Relaxed structures: Cd6HgS6Se

In Cd6HgS6Se, every Cd atom was replaced by Mg, Zn or Pb. Each began in the structure of Cd6HgS6Se, and the atoms and the lattice relaxed within its symmetry.

Cd6HgS6Se (R3m), relaxed in r2SCAN+rVV10:
{"group": "R3m", "cell": {"a": 4.167, "c": 71.414}, "sites": [["Cd", "3a", 0, 0, 0.0014], ["Cd", "3a", 0, 0, 0.1423], ["Cd", "3a", 0, 0, 0.4286], ["Cd", "3a", 0, 0, 0.5695], ["Cd", "3a", 0, 0, 0.715], ["Cd", "3a", 0, 0, 0.8559], ["Hg", "3a", 0, 0, 0.2873], ["S", "3a", 0, 0, 0.1068], ["S", "3a", 0, 0, 0.3931], ["S", "3a", 0, 0, 0.5341], ["S", "3a", 0, 0, 0.6795], ["S", "3a", 0, 0, 0.8204], ["S", "3a", 0, 0, 0.9659], ["Se", "3a", 0, 0, 0.2501]]}

Mg6HgS6Se (R3m), relaxed in PBEsol:
{"group": "R3m", "cell": {"a": 4.053, "c": 69.201}, "sites": [["Hg", "3a", 0, 0, 0.2869], ["Mg", "3a", 0, 0, 0.0024], ["Mg", "3a", 0, 0, 0.1422], ["Mg", "3a", 0, 0, 0.4289], ["Mg", "3a", 0, 0, 0.5688], ["Mg", "3a", 0, 0, 0.7156], ["Mg", "3a", 0, 0, 0.8555], ["S", "3a", 0, 0, 0.1068], ["S", "3a", 0, 0, 0.3935], ["S", "3a", 0, 0, 0.5333], ["S", "3a", 0, 0, 0.6802], ["S", "3a", 0, 0, 0.8201], ["S", "3a", 0, 0, 0.9671], ["Se", "3a", 0, 0, 0.2489]]}

Mg6HgS6Se (R3m), relaxed in r2SCAN:
{"group": "R3m", "cell": {"a": 4.061, "c": 69.506}, "sites": [["Hg", "3a", 0, 0, 0.7133], ["Mg", "3a", 0, 0, 0.1447], ["Mg", "3a", 0, 0, 0.2843], ["Mg", "3a", 0, 0, 0.4314], ["Mg", "3a", 0, 0, 0.5711], ["Mg", "3a", 0, 0, 0.8579], ["Mg", "3a", 0, 0, 0.9974], ["S", "3a", 0, 0, 0.0326], ["S", "3a", 0, 0, 0.1799], ["S", "3a", 0, 0, 0.3196], ["S", "3a", 0, 0, 0.4667], ["S", "3a", 0, 0, 0.6064], ["S", "3a", 0, 0, 0.8931], ["Se", "3a", 0, 0, 0.7514]]}

Mg6HgS6Se (R3m), relaxed in r2SCAN+rVV10:
{"group": "R3m", "cell": {"a": 4.048, "c": 69.296}, "sites": [["Hg", "3a", 0, 0, 0.7134], ["Mg", "3a", 0, 0, 0.1446], ["Mg", "3a", 0, 0, 0.2844], ["Mg", "3a", 0, 0, 0.4314], ["Mg", "3a", 0, 0, 0.5711], ["Mg", "3a", 0, 0, 0.8579], ["Mg", "3a", 0, 0, 0.9975], ["S", "3a", 0, 0, 0.0326], ["S", "3a", 0, 0, 0.1799], ["S", "3a", 0, 0, 0.3197], ["S", "3a", 0, 0, 0.4667], ["S", "3a", 0, 0, 0.6064], ["S", "3a", 0, 0, 0.8932], ["Se", "3a", 0, 0, 0.7514]]}

Zn6HgS6Se (R3m), relaxed in PBEsol:
{"group": "R3m", "cell": {"a": 3.858, "c": 66.624}, "sites": [["Hg", "3a", 0, 0, 0.2859], ["S", "3a", 0, 0, 0.107], ["S", "3a", 0, 0, 0.3944], ["S", "3a", 0, 0, 0.5321], ["S", "3a", 0, 0, 0.6818], ["S", "3a", 0, 0, 0.8195], ["S", "3a", 0, 0, 0.9695], ["Se", "3a", 0, 0, 0.247], ["Zn", "3a", 0, 0, 0.0041], ["Zn", "3a", 0, 0, 0.1417], ["Zn", "3a", 0, 0, 0.4292], ["Zn", "3a", 0, 0, 0.5668], ["Zn", "3a", 0, 0, 0.7166], ["Zn", "3a", 0, 0, 0.8543]]}

Zn6HgS6Se (R3m), relaxed in r2SCAN+rVV10:
{"group": "R3m", "cell": {"a": 3.864, "c": 66.858}, "sites": [["Hg", "3a", 0, 0, 0.2857], ["S", "3a", 0, 0, 0.107], ["S", "3a", 0, 0, 0.3945], ["S", "3a", 0, 0, 0.5321], ["S", "3a", 0, 0, 0.6819], ["S", "3a", 0, 0, 0.8195], ["S", "3a", 0, 0, 0.9697], ["Se", "3a", 0, 0, 0.2468], ["Zn", "3a", 0, 0, 0.0042], ["Zn", "3a", 0, 0, 0.1417], ["Zn", "3a", 0, 0, 0.4292], ["Zn", "3a", 0, 0, 0.5667], ["Zn", "3a", 0, 0, 0.7166], ["Zn", "3a", 0, 0, 0.8543]]}

Pb6HgS6Se (R3m), unstable to distortion according to a learned potential, relaxed in PBEsol:
{"group": "R3m", "cell": {"a": 4.136, "c": 92.464}, "sites": [["Hg", "3a", 0, 0, 0.7134], ["Pb", "3a", 0, 0, 0.0043], ["Pb", "3a", 0, 0, 0.1424], ["Pb", "3a", 0, 0, 0.2889], ["Pb", "3a", 0, 0, 0.4268], ["Pb", "3a", 0, 0, 0.5734], ["Pb", "3a", 0, 0, 0.8579], ["S", "3a", 0, 0, 0.0391], ["S", "3a", 0, 0, 0.1765], ["S", "3a", 0, 0, 0.3229], ["S", "3a", 0, 0, 0.4611], ["S", "3a", 0, 0, 0.6075], ["S", "3a", 0, 0, 0.892], ["Se", "3a", 0, 0, 0.7437]]}

Pb6HgS6Se (R3m), unstable to distortion according to a learned potential, relaxed in r2SCAN:
{"group": "R3m", "cell": {"a": 4.131, "c": 96.362}, "sites": [["Hg", "3a", 0, 0, 0.7135], ["Pb", "3a", 0, 0, 0.0044], ["Pb", "3a", 0, 0, 0.142], ["Pb", "3a", 0, 0, 0.2888], ["Pb", "3a", 0, 0, 0.4262], ["Pb", "3a", 0, 0, 0.5732], ["Pb", "3a", 0, 0, 0.8576], ["S", "3a", 0, 0, 0.0395], ["S", "3a", 0, 0, 0.1767], ["S", "3a", 0, 0, 0.3234], ["S", "3a", 0, 0, 0.4611], ["S", "3a", 0, 0, 0.6079], ["S", "3a", 0, 0, 0.8923], ["Se", "3a", 0, 0, 0.7437]]}

Pb6HgS6Se (R3m), unstable to distortion according to a learned potential, relaxed in r2SCAN+rVV10:
{"group": "R3m", "cell": {"a": 4.094, "c": 95.191}, "sites": [["Hg", "3a", 0, 0, 0.2863], ["Pb", "3a", 0, 0, 0.1422], ["Pb", "3a", 0, 0, 0.4266], ["Pb", "3a", 0, 0, 0.5735], ["Pb", "3a", 0, 0, 0.7111], ["Pb", "3a", 0, 0, 0.8578], ["Pb", "3a", 0, 0, 0.9955], ["S", "3a", 0, 0, 0.1079], ["S", "3a", 0, 0, 0.3924], ["S", "3a", 0, 0, 0.5391], ["S", "3a", 0, 0, 0.6769], ["S", "3a", 0, 0, 0.8235], ["S", "3a", 0, 0, 0.9608], ["Se", "3a", 0, 0, 0.2564]]}
